Relaxed structures: CaB6

In CaB6, every Ca atom was replaced by Sr or Ba. Each began in the structure of CaB6, and the atoms and the lattice relaxed within its symmetry.

BaB6 (Pm-3m), relaxed in PBEsol (Quantum ESPRESSO):
{"group": "Pm-3m", "cell": {"a": 4.246}, "sites": [["B", "6f", 0.2045, 0.5, 0.5], ["Ba", "1a", 0, 0, 0]]}

BaB6 (Pm-3m), relaxed in PBE (VASP):
{"group": "Pm-3m", "cell": {"a": 4.268}, "sites": [["B", "6f", 0.2049, 0.5, 0.5], ["Ba", "1a", 0, 0, 0]]}

BaB6 (Pm-3m), held on the lattice of CaB6, relaxed in PBEsol (Quantum ESPRESSO):
{"group": "Pm-3m", "cell": {"a": 4.127}, "sites": [["B", "6f", 0.2028, 0.5, 0.5], ["Ba", "1a", 0, 0, 0]]}

BaB6 (Pm-3m), held on the lattice of CaB6, relaxed in r2SCAN (VASP):
{"group": "Pm-3m", "cell": {"a": 4.14}, "sites": [["B", "6f", 0.2033, 0.5, 0.5], ["Ba", "1a", 0, 0, 0]]}
